Relaxed structures: CsSnBrCl2

Superlattices of CsSnBrCl2 and CsSnICl2 were built with (001) interfaces. Each has n planes of Br and then n of I, and n was varied. Each stands free: its atoms and lattice relaxed, so the two kinds of layer share one in-plane lattice. The two pure crystals are given unstrained, in the same structure.

Cs2Sn2IBrCl4 (P4/mmm), 2 + 2 superlattice, unstable to distortion according to a learned potential, relaxed in PBE (GPAW):
{"group": "P4/mmm", "cell": {"a": 5.63, "c": 24.69}, "sites": [["Br", "2h", 0.5, 0.5, 0.3799], ["Cl", "2e", 0, 0.5, 0.5], ["Cl", "2f", 0, 0.5, 0], ["Cl", "4i", 0, 0.5, 0.2682], ["Cs", "2g", 0, 0, 0.1158], ["Cs", "2g", 0, 0, 0.3764], ["I", "2h", 0.5, 0.5, 0.1287], ["Sn", "1c", 0.5, 0.5, 0], ["Sn", "1d", 0.5, 0.5, 0.5], ["Sn", "2h", 0.5, 0.5, 0.2635]]}
